Crystal record: Ta3V2Si (Cmmm)

Ta3V2Si was modelled from V5Si (Cmmm) by replacing 60% of the V by Ta in an ordered pattern.

Method
The geometry is from r2SCAN (VASP, 500 eV cutoff) under symmetry constraints. Values from PBEsol (GPAW) and the machine-learned potential PET-OMat-S follow a separate relaxation.

Computing times, on virtual CPUs of a shared Intel Xeon server
Method | k-points | One run
r2SCAN (VASP) | 9×9×12 | not given
r2SCAN (GPAW) | 9×9×12 | 6.3 min on 8 CPUs
PBEsol (GPAW) | 9×9×12 | 3.2 min on 6 CPUs
OFR2 (VASP) | 9×9×12 | not given
PET-OMat-S | n/a | under 1 s on 1 CPU
One run is the wall time to compute the 6-atom cell from scratch, at fixed geometry with those k-points, plus any analysis of its bands, orbitals and charges, which differs between methods.

The density of states is a broadened average over interpolated bands, and can be 20% or more from the value at the Fermi level itself.

Structure
data_Ta3V2Si
_symmetry_space_group_name_H-M 'Cmmm'
_symmetry_Int_Tables_number 65
_cell_length_a 4.293
_cell_length_b 13.004
_cell_length_c 3.353
_cell_angle_alpha 90
_cell_angle_beta 90
_cell_angle_gamma 90
loop_
_atom_site_label
_atom_site_fract_x
_atom_site_fract_y
_atom_site_fract_z
Si1 0 0.5 0.5
Ta1 0 0 0
Ta2 0 0.3329 0
V1 0 0.1599 0.5

Properties
Formation energy (eV/atom): r2SCAN gives −0.185, PBEsol gives −0.173, PET-OMat-S gives −0.155
Volume per atom (Å³): r2SCAN gives 15.60, PBEsol gives 15.33, PET-OMat-S gives 15.74
Bulk modulus (GPa): PET-OMat-S gives 184
Density of states within 0.4 eV of E_F (states/eV per atom): r2SCAN gives 0.91, PBEsol gives 0.99

It has no band gap in r2SCAN, and the states at the Fermi level are mainly V d and Ta d.

Stability
At 0 K, PET-OMat-S finds no imaginary vibration in a supercell of 12 atoms. Its r2SCAN energy of mixing from V5Si and Ta5Si in the Cmmm structure is +19 meV/atom.